Relaxed structures: RbAg3CdC6N6

One point defect at a time was put into RbAg3CdC6N6: N vacancy; Ag interstitial; Li interstitial. The perfect cell has 34 atoms. Its lattice was held, and the atoms relaxed.

RbAg3CdC6N6 (P312), relaxed in PBEsol:
{"group": "P312", "cell": {"a": 7.066, "c": 8.189}, "sites": [["Ag", "3k", 0.3761, 0.1881, 0.5], ["C", "6l", 0.3547, 0.0244, 0.7074], ["Cd", "1c", "1/3", "2/3", 0], ["N", "6l", 0.0726, 0.4082, 0.8274], ["Rb", "1a", 0, 0, 0]]}

A neutral N vacancy in RbAg3CdC6N6 (P312), 34-atom cell, spin-polarized, relaxed in PBEsol:
33
Lattice="7.0656 0 0 -3.5328 6.119 0 0 0 16.3783" pbc="T T T"
Rb 0.237 0.132 0.076
N -1.601 4.149 1.49
N 1.029 5.856 1.488
N 1.132 2.67 1.599
C 4.722 0.351 2.47
C -2.219 3.964 2.463
C 1.248 2.204 2.669
Ag 3.696 3.821 4.116
Ag 5.274 1.39 4.173
Ag 0.885 1.49 4.642
C 2.469 3.86 5.724
C -0.761 2.054 5.812
C 1.786 0.121 5.903
N 1.72 3.959 6.617
N -1.285 5.397 6.57
Cd -0.375 3.388 7.607
Rb 3.187 5.802 8.406
N 0.824 2.33 9.348
N -1.872 3.677 9.327
N 0.754 5.694 9.854
C 1.265 1.915 10.349
C 4.637 3.704 10.355
C 4.546 0.148 10.841
Ag 2.013 1.113 12.081
Ag 3.639 3.787 12.136
Ag 5.121 1.167 12.498
C 2.484 0.211 13.862
C 2.634 4.069 13.891
C -1.168 2.112 14.111
N 2.059 4.239 14.895
N -0.774 5.789 14.864
N -0.695 2.633 15.044
Cd 0.244 4.252 16.374

A neutral Li interstitial in RbAg3CdC6N6 (P312), 34-atom cell, relaxed in PBEsol:
35
Lattice="7.0656 0 0 -3.5328 6.119 0 0 0 16.3783" pbc="T T T"
Cd -0.161 4.106 0.059
Li 2.978 2.902 0.644
N -2.163 3.831 1.229
N 1.061 2.541 1.356
N 0.822 5.642 1.353
C 4.626 0.108 2.335
C 4.461 3.892 2.324
C 1.296 2.022 2.393
Ag 5.008 1.132 4.035
Ag 1.946 1.184 4.099
Ag 3.524 3.755 4.1
C 5.712 2.01 5.723
C 2.352 0.141 5.782
C 2.453 3.974 5.805
N -0.958 2.501 6.707
N 1.814 4.067 6.779
N -0.928 5.674 6.762
Rb 7.028 0.023 8.144
Cd -0.034 4.073 8.17
N 0.879 2.486 9.627
N -1.879 4.087 9.586
N 0.887 5.647 9.648
C 4.685 0.135 10.61
C 1.329 2.004 10.591
C 4.566 3.987 10.571
Ag 2.067 1.139 12.267
Ag 5.2 1.2 12.252
Ag 3.565 3.799 12.315
C -1.141 2.099 13.91
C 2.493 0.175 13.994
C 2.778 3.801 14.171
N -0.732 2.617 14.877
N -0.824 5.746 15.007
N 2.471 3.745 15.304
Rb -0.025 0.169 16.332

A neutral Li interstitial in RbAg3CdC6N6 (P312), 34-atom cell, relaxed in r2SCAN:
35
Lattice="7.0565 0 0 -3.5283 6.1111 0 0 0 16.6071" pbc="T T T"
Cd -0.071 4.089 0.019
Rb -0.045 0.156 0.111
Li 3.064 2.776 0.414
N 4.869 3.697 1.192
N 1.221 2.555 1.36
N 0.692 5.705 1.41
C 4.482 3.823 2.296
C 4.565 0.101 2.405
C 1.361 2.057 2.417
Ag 5.049 1.075 4.14
Ag 3.567 3.813 4.129
Ag 1.901 1.187 4.178
C 5.744 1.983 5.843
C 2.335 0.143 5.884
C 2.484 4.008 5.865
N -0.939 2.493 6.819
N 1.848 4.07 6.836
N -0.917 5.68 6.856
Rb 7.041 0.013 8.281
Cd -0.007 4.073 8.279
N 0.919 2.491 9.761
N -1.856 4.071 9.753
N 0.899 5.66 9.769
C 4.699 0.125 10.74
C 1.312 1.999 10.737
C 4.584 4.011 10.735
Ag 5.235 1.151 12.43
Ag 1.974 1.108 12.462
Ag 3.536 3.895 12.493
C -1.156 2.044 14.145
C 2.425 0.174 14.23
C 2.668 3.9 14.345
N -0.787 2.556 15.123
N -0.857 5.767 15.245
N 2.288 3.839 15.45
